Relaxed structures: TaTi2Si3C6

The amount of N in TaTi2Si3C6 was varied, by putting it in place of one C atom (site 5 of 6) in cells of 48 and 12 atoms. In each cell the atoms and the lattice relaxed.

TaTi2Si3C6 (P3m1), relaxed in PBE (GPAW):
{"group": "P3m1", "cell": {"a": 3.213, "c": 16.15}, "sites": [["C", "1a", 0, 0, 0.0078], ["C", "1a", 0, 0, 0.4934], ["C", "1b", "1/3", "2/3", 0.1634], ["C", "1b", "1/3", "2/3", 0.6693], ["C", "1c", "2/3", "1/3", 0.318], ["C", "1c", "2/3", "1/3", 0.853], ["Si", "1a", 0, 0, 0.1271], ["Si", "1b", "1/3", "2/3", 0.2835], ["Si", "1c", "2/3", "1/3", 0.9711], ["Ta", "1b", "1/3", "2/3", 0.795], ["Ti", "1a", 0, 0, 0.6201], ["Ti", "1c", "2/3", "1/3", 0.4485]]}

N substituting for C (site 5 of 6) in TaTi2Si3C6 (P3m1), 4.17% N, relaxed in r2SCAN (VASP):
{"group": "P3m1", "cell": {"a": 6.393, "c": 16.038}, "sites": [["C", "1a", 0, 0, 0.1633], ["C", "1b", "1/3", "2/3", 0.0073], ["C", "1b", "1/3", "2/3", 0.4927], ["C", "1c", "2/3", "1/3", 0.3181], ["C", "1c", "2/3", "1/3", 0.8533], ["C", "3d", 0, 0.5, 0.1633], ["C", "3d", 0.1642, 0.3283, 0.8527], ["C", "3d", 0.1666, 0.3331, 0.3178], ["C", "3d", 0.3333, 0.1666, 0.0077], ["C", "3d", 0.3334, 0.1667, 0.4948], ["C", "3d", 0.5, 0, 0.6687], ["N", "1a", 0, 0, 0.6658], ["Si", "1a", 0, 0, 0.2832], ["Si", "1b", "1/3", "2/3", 0.1268], ["Si", "1c", "2/3", "1/3", 0.9711], ["Si", "3d", 0.1664, 0.3328, 0.9708], ["Si", "3d", 0.3333, 0.1666, 0.127], ["Si", "3d", 0.5, 0, 0.2833], ["Ta", "1a", 0, 0, 0.7924], ["Ta", "3d", 0.5, 0.0001, 0.7956], ["Ti", "1b", "1/3", "2/3", 0.6203], ["Ti", "1c", "2/3", "1/3", 0.4493], ["Ti", "3d", 0.1666, 0.3332, 0.4486], ["Ti", "3d", 0.3316, 0.1658, 0.6217]]}

N substituting for C (site 5 of 6) in TaTi2Si3C6 (P3m1), 4.17% N, relaxed in PBEsol (VASP):
{"group": "P3m1", "cell": {"a": 6.368, "c": 15.992}, "sites": [["C", "1a", 0, 0, 0.1638], ["C", "1b", "1/3", "2/3", 0.0073], ["C", "1b", "1/3", "2/3", 0.4928], ["C", "1c", "2/3", "1/3", 0.3189], ["C", "1c", "2/3", "1/3", 0.8527], ["C", "3d", 0, 0.5, 0.1638], ["C", "3d", 0.1639, 0.3278, 0.8523], ["C", "3d", 0.1666, 0.3332, 0.3187], ["C", "3d", 0.3333, 0.1667, 0.0078], ["C", "3d", 0.3334, 0.1667, 0.4946], ["C", "3d", 0.5001, 0.0003, 0.6681], ["N", "1a", 0, 0, 0.6649], ["Si", "1a", 0, 0, 0.2841], ["Si", "1b", "1/3", "2/3", 0.1272], ["Si", "1c", "2/3", "1/3", 0.9711], ["Si", "3d", 0.1664, 0.3327, 0.9709], ["Si", "3d", 0.3333, 0.1666, 0.1274], ["Si", "3d", 0.5, 0, 0.2843], ["Ta", "1a", 0, 0, 0.7912], ["Ta", "3d", 0.0004, 0.5002, 0.7948], ["Ti", "1b", "1/3", "2/3", 0.6197], ["Ti", "1c", "2/3", "1/3", 0.4495], ["Ti", "3d", 0.1666, 0.3332, 0.4489], ["Ti", "3d", 0.3314, 0.1657, 0.6208]]}

N substituting for C (site 5 of 6) in TaTi2Si3C6 (P3m1), 16.7% N, relaxed in r2SCAN (VASP):
12
Lattice="3.1854 0 0 -1.5927 2.7586 0 0 0 15.982" pbc="T T T"
C 0 0 0.116
Si 0 0 2.029
C 0 1.839 2.613
Si 0 1.839 4.538
C 1.593 0.92 5.094
Ti 1.593 0.92 7.194
C 0 0 7.938
Ti 0 0 9.942
N 0 1.839 10.639
Ta 0 1.839 12.667
C 1.593 0.92 13.617
Si 1.593 0.92 15.509

N substituting for C (site 5 of 6) in TaTi2Si3C6 (P3m1), 16.7% N, relaxed in PBEsol (VASP):
12
Lattice="3.1741 0 0 -1.5871 2.7489 0 0 0 15.9334" pbc="T T T"
C 0 0 0.115
Si 0 0 2.029
C 0 1.833 2.612
Si 0 1.833 4.539
C 1.587 0.916 5.093
Ti 1.587 0.916 7.177
C 0 0 7.916
Ti 0 0 9.905
N 0 1.833 10.593
Ta 0 1.833 12.614
C 1.587 0.916 13.565
Si 1.587 0.916 15.46

N substituting for C (site 5 of 6) in TaTi2Si3C6 (P3m1), 16.7% N, relaxed in PBE (GPAW):
12
Lattice="3.1998 0 0 -1.5999 2.7712 0 0 0 16.0643" pbc="T T T"
C 0 0 0.115
Si 0 0 2.042
C 0 1.847 2.63
Si 0 1.847 4.569
C 1.6 0.924 5.129
Ti 1.6 0.924 7.235
C 0 0 7.981
Ti 0 0 9.989
N 0 1.847 10.689
Ta 0 1.847 12.725
C 1.6 0.924 13.68
Si 1.6 0.924 15.586
